Relaxed structures: NiCuAl

Films of NiCuAl with (11-20) faces were cut to different thicknesses. Each has the bulk's composition, and bare surfaces. The in-plane lattice was held at the bulk's, and all atoms relaxed.

The (11-20) surface of NiCuAl (P3m1), 4.0 Å film, relaxed in PBEsol (GPAW):
9
Lattice="5.9693 0 0 0 4.5919 0 0 0 15.6441" pbc="T T F"
Al 3.869 0.813 6.357
Cu 0.041 2.232 6.608
Ni 2.041 3.845 6.655
Ni 2.058 1.515 7.822
Al 3.96 3.085 7.822
Cu 5.958 4.58 7.822
Cu 0.041 2.232 9.036
Ni 2.041 3.845 8.989
Al 3.869 0.813 9.287

The (11-20) surface of NiCuAl (P3m1), 5.3 Å film, relaxed in PBEsol (GPAW):
12
Lattice="5.9693 0 0 0 4.5919 0 0 0 16.9662" pbc="T T F"
Al 3.852 0.802 6.353
Cu 0.05 2.229 6.679
Ni 2.031 3.864 6.739
Al 3.962 3.064 7.718
Ni 2.058 1.527 7.83
Cu 5.954 4.586 7.77
Ni 2.058 3.823 9.137
Al 3.962 0.768 9.248
Cu 5.954 2.29 9.196
Ni 2.031 1.568 10.227
Cu 0.05 4.525 10.287
Al 3.852 3.098 10.613

The (11-20) surface of NiCuAl (P3m1), 6.6 Å film, relaxed in PBEsol (GPAW):
15
Lattice="5.9693 0 0 0 4.5919 0 0 0 18.2883" pbc="T T F"
Al 3.841 0.805 6.285
Cu 0.053 2.215 6.657
Ni 2.005 3.874 6.751
Al 3.962 3.066 7.68
Ni 2.059 1.528 7.843
Cu 5.956 4.589 7.819
Al 3.939 0.762 9.144
Cu 0.032 2.301 9.144
Ni 2.063 3.814 9.144
Ni 2.059 1.528 10.445
Cu 5.956 4.589 10.469
Al 3.962 3.066 10.608
Ni 2.005 3.874 11.537
Cu 0.053 2.215 11.631
Al 3.841 0.805 12.003
